Crystal record: Ag2FeSe2O6 (R-3m)

This crystal was modelled from K2FeSe2O6 (R-3m; itself made from K2MnSe2O6 by substitution) by replacing K by Ag.

How was it computed?
PBEsol: plane-wave DFT (our DFT code), gave the structure
MACE-MPA-0: machine-learned potential, relaxed for itself

Computing times, on virtual CPUs of a shared AMD EPYC server
Method | k-points | One run
PBEsol (our DFT code) | 7×7×7 | 59 s on 1 CPU
r2SCAN (our DFT code) | 7×7×7 | 53 s on 1 CPU
OFR2 (VASP) | 7×7×7 | not given
HSE06 (VASP) | 6×6×6 | not given
MACE-MPA-0 | n/a | under 1 s on 1 CPU
PBEsol+DMFT (w2dynamics) | 8×8×8 | not given
One run is the wall time to compute the 11-atom cell from scratch, at fixed geometry with those k-points, plus any analysis of its bands, orbitals and charges, which differs between methods. HSE06 (VASP) takes its exact exchange from every second k-point along each axis. DMFT's k-points and times are for primitive cells, which can have fewer atoms, and one run covers its bands and all the iterations of its loop.

A machine-learned potential finds that this structure, once disturbed, distorts and gains at least 67 meV per atom. PBEsol often misses the gap of magnetic compounds like this one. The density of states is a broadened average over interpolated bands, and can be 20% or more from the value at the Fermi level itself. Bulk Ag2FeSe2O6 was computed with parallel spins. At its relaxed geometry under PBEsol, the lower of two antiparallel starts ends about 20 meV per magnetic atom lower, so the moment, gap and stability given are not the ground state's.

Where are the atoms?
The crystal is trigonal (R-3m). Its primitive cell in POSCAR format:
Ag2FeSe2O6
1.0
2.7815 4.8177 0
-2.7815 4.8177 0
0 -3.2118 5.3455
O Ag Fe Se
6 2 1 2
Direct
0.7616 0.2512 0.2641
0.2512 0.7616 0.2641
0.2512 0.2512 0.2641
0.7488 0.7488 0.7359
0.2384 0.7488 0.7359
0.7488 0.2384 0.7359
0.304 0.304 0.912
0.696 0.696 0.088
0.5 0.5 0.5
0.8674 0.8674 0.6023
0.1326 0.1326 0.3977

What does the calculation predict?
Property | PBEsol | MACE-MPA-0
Formation energy (eV/atom) | −0.584 | n/a
Spin moment per atom (μB) | 0.37 | n/a
Volume per atom (Å³) | 13.02 | 14.20
Density of states within 0.4 eV of E_F (states/eV per atom) | 0.26 | n/a

It has no band gap in PBEsol, and the states at the Fermi level are mainly Fe d. r2SCAN in our DFT code disagrees on the density of states within 0.4 eV of E_F, giving 0.11 states/eV per atom. OFR2 in the program VASP disagrees on the density of states within 0.4 eV of E_F, giving 0.12 states/eV per atom. Local-orbital LDA in the program CP2K has no result, as it didn't converge within the allowed steps. Dynamical mean-field theory (PBEsol+DMFT in w2dynamics; U = 7.2 eV and J = 0.82 eV on Fe d; a static U of 8 eV on O p and 3 eV on Se p) describes the paramagnet at 600 K. Such results depend on U and J, and a gap is typically 0.6 eV off. The paramagnet is an insulator, whose states are 91% Fe d just below the gap and 0% just above. It has a gap of about 0.9 eV and unscreened d moments of up to 3.8 μB.

What is known of its stability?
At 0 K, PBEsol finds it unstable in this magnetic order.